Relaxed structures: ScAlN2

In ScAlN2, one N atom in 18 (next to 3 Al and 1 Sc) was replaced by P or Ge. All runs used one cell of 36 atoms, in which the atoms and the lattice relaxed.

P substituting for N (next to 3 Al and 1 Sc) in ScAlN2 (P3m1), 1 in 18, relaxed in PBE:
{"group": "R3m", "cell": {"a": 10.135, "c": 15.772}, "sites": [["Al", "9b", 0.0825, 0.5412, 0.0049], ["Al", "9b", 0.1009, 0.5505, 0.6643], ["Al", "9b", 0.1101, 0.2202, 0.6681], ["N", "3a", 0, 0, 0.6336], ["N", "3a", 0, 0, 0.9726], ["N", "9b", 0.1018, 0.5509, 0.7827], ["N", "9b", 0.1045, 0.5522, 0.1246], ["N", "9b", 0.1106, 0.2212, 0.7905], ["N", "18c", 0.0036, 0.3289, 0.6349], ["P", "3a", 0, 0, 0.2912], ["Sc", "3a", 0, 0, 0.1289], ["Sc", "3a", 0, 0, 0.49], ["Sc", "3a", 0, 0, 0.8329], ["Sc", "18c", 0.0019, 0.3352, 0.831]]}

Ge substituting for N (next to 3 Al and 1 Sc) in ScAlN2 (P3m1), 1 in 18, spin-polarized, relaxed in PBE:
{"group": "R3m", "cell": {"a": 10.193, "c": 15.727}, "sites": [["Al", "9b", 0.0762, 0.5381, 0.0039], ["Al", "9b", 0.0966, 0.5483, 0.6632], ["Al", "9b", 0.1103, 0.2205, 0.6694], ["Ge", "3a", 0, 0, 0.2906], ["N", "3a", 0, 0, 0.6358], ["N", "3a", 0, 0, 0.9738], ["N", "9b", 0.1009, 0.5505, 0.7818], ["N", "9b", 0.1062, 0.5531, 0.1242], ["N", "9b", 0.1106, 0.2212, 0.7925], ["N", "18c", 0.0059, 0.3273, 0.6352], ["Sc", "3a", 0, 0, 0.1212], ["Sc", "3a", 0, 0, 0.4933], ["Sc", "3a", 0, 0, 0.834], ["Sc", "18c", 0.0007, 0.3315, 0.1643]]}
